Relaxed structures: LaYCl6

One point defect at a time was put into LaYCl6: H interstitial; O interstitial; Li interstitial. The perfect cell has 24 atoms. Its lattice was held, and the atoms relaxed.

A neutral H interstitial in LaYCl6 (P-6), 24-atom cell, relaxed in PBEsol (VASP):
25
Lattice="7.3596 0 4.1566 -3.6798 6.3736 4.1566 -3.6798 -6.3736 4.1566" pbc="T T T"
Cl -1.696 -1.878 3.136
Cl -0.861 2.528 3.124
Cl 2.492 -0.38 3.2
Cl -1.89 -4.424 5.192
Cl 0.742 -2.456 5.21
La -3.693 -2.05 5.197
La 3.675 -2.049 5.204
Cl -2.574 0.693 5.19
Cl 4.799 0.685 5.211
Cl 1.807 2.011 5.212
Cl -2.954 3.95 5.192
La -0.057 4.392 5.197
Cl -4.869 -0.381 7.194
Y -0.005 -4.161 7.306
Cl 2.834 -3.869 7.28
Cl -1.709 -1.883 7.262
Cl 2.522 -0.418 7.277
Y -3.668 2.224 7.255
Y 3.661 2.212 7.266
Cl -0.861 2.529 7.271
Cl 1.965 4.527 7.274
Cl 0.746 -2.435 9.35
H -5.166 -0.154 9.304
Cl -2.587 0.696 9.347
Cl 1.797 2.011 9.339

A neutral O interstitial in LaYCl6 (P-6), 24-atom cell, relaxed in PBEsol (VASP):
25
Lattice="7.3596 0 4.1566 -3.6798 6.3736 4.1566 -3.6798 -6.3736 4.1566" pbc="T T T"
Cl 2.679 -0.459 3.035
Cl -0.975 2.53 3.136
Cl -1.749 -2.104 3.251
O -0.998 -4.485 5.149
Cl 0.916 -2.462 5.079
Cl 1.864 1.925 5.104
La 0.108 4.258 5.148
La 3.78 -2.109 5.166
La -3.852 -2.034 5.16
Cl -2.554 0.585 5.162
Cl 4.874 0.613 5.21
Cl -2.62 -4.792 5.28
Cl -2.889 3.871 5.276
Cl -1.723 -2.106 7.04
Y 0.099 -4.282 7.126
Cl 2.795 -3.894 7.195
Cl 2.517 -0.442 7.185
Cl -0.695 2.447 7.212
Cl -4.827 -0.44 7.332
Y -3.533 2.082 7.306
Y 3.66 2.148 7.266
Cl 2.083 4.439 7.267
Cl -2.248 0.484 9.229
Cl 0.692 -2.484 9.26
Cl 1.856 1.921 9.353

A neutral Li interstitial in LaYCl6 (P-6), 24-atom cell, relaxed in PBEsol (VASP):
{"group": "R3", "cell": {"a": 12.747, "c": 12.47}, "sites": [["Cl", "9b", 0.0678, 0.8338, 0.4209], ["Cl", "9b", 0.0682, 0.8443, 0.0838], ["Cl", "9b", 0.0702, 0.8346, 0.7462], ["Cl", "9b", 0.1798, 0.4356, 0.2489], ["Cl", "9b", 0.1824, 0.4375, 0.9195], ["Cl", "9b", 0.1902, 0.4507, 0.5829], ["La", "9b", 0.0004, 0.3316, 0.7505], ["Li", "3a", 0, 0, 0.9971], ["Y", "9b", 0.0036, 0.6673, 0.9172]]}
